Relaxed structures: SrHfO3

The amount of P in SrHfO3 was varied, by putting it in place of one O atom (site 2 of 2) in cells of 40 and 20 atoms. In each cell the atoms and the lattice relaxed.

P substituting for O (site 2 of 2) in SrHfO3 (Pnma), 4.17% P, spin-polarized, relaxed in PBEsol (VASP):
40
Lattice="-5.7301 0 -5.7299 5.7675 0 -5.7673 0.0187 -8.4065 -5.7486" pbc="T T T"
O -0.007 -6.305 -14.742
Hf 0.034 -8.36 -14.388
Hf 0.034 -4.249 -14.388
O 1.641 -8.041 -13.076
O -1.248 -8.055 -12.781
O -1.248 -4.555 -12.781
Sr 0.232 -6.305 -11.801
Sr -0.11 -2.048 -11.443
O 2.946 -6.305 -11.18
O -2.927 -6.305 -11.145
O 1.356 -3.657 -10.188
O 1.319 -0.219 -10.21
O 4.168 -3.9 -9.878
O -1.549 -3.739 -9.912
O -1.581 -0.303 -9.859
P 0.004 -6.305 -9.012
Sr 2.77 -2.094 -8.661
Sr -2.911 -6.305 -8.623
Sr 3.03 -6.305 -8.59
Hf 0.013 -3.896 -8.601
Sr -2.979 -2.109 -8.642
O 0.171 -1.935 -8.157
O 1.619 -8.186 -7.374
O 1.619 -4.423 -7.374
O -4.126 -4.569 -7.309
O -1.22 -4.197 -6.951
O 4.528 -0.006 -6.97
O -2.827 -2.066 -6.123
O 2.922 -2.137 -6.141
Sr 0.055 -6.305 -5.87
Hf 2.894 -4.203 -5.775
Hf -2.855 -0.001 -5.756
Hf -2.874 -4.149 -5.721
Sr -0.128 -2.155 -5.694
Hf 2.874 -0.055 -5.739
O 1.3 -3.984 -4.462
O 1.337 -0.546 -4.44
O -1.568 -0.464 -4.164
Hf -0.006 -0.307 -2.853
O 0.152 -2.268 -2.408

P substituting for O (site 2 of 2) in SrHfO3 (Pnma), 8.33% P, relaxed in PBEsol (VASP):
20
Lattice="-0.0273 0.005 5.7458 5.7342 -0.0075 -0.0275 -0.0114 8.7581 0.0076" pbc="T T T"
Hf 2.859 0.021 0.036
Hf 2.832 4.571 0.003
Sr 5.596 6.607 0.087
O 2.892 2.073 0.359
O 1.359 4.838 1.43
O 1.348 8.266 1.392
O 4.173 4.939 1.573
O 4.179 8.189 1.573
P 5.553 2.185 2.341
Sr 2.733 6.614 2.84
Sr 2.706 2.27 2.877
Hf 5.682 4.635 2.9
Hf 5.698 8.501 2.892
O 0.162 6.57 3.433
O 1.552 0.295 4.198
O 1.487 4.068 4.261
O 4.453 0.052 4.502
O 4.388 4.246 4.472
Sr 5.7 2.191 5.296
O 2.797 6.544 5.351
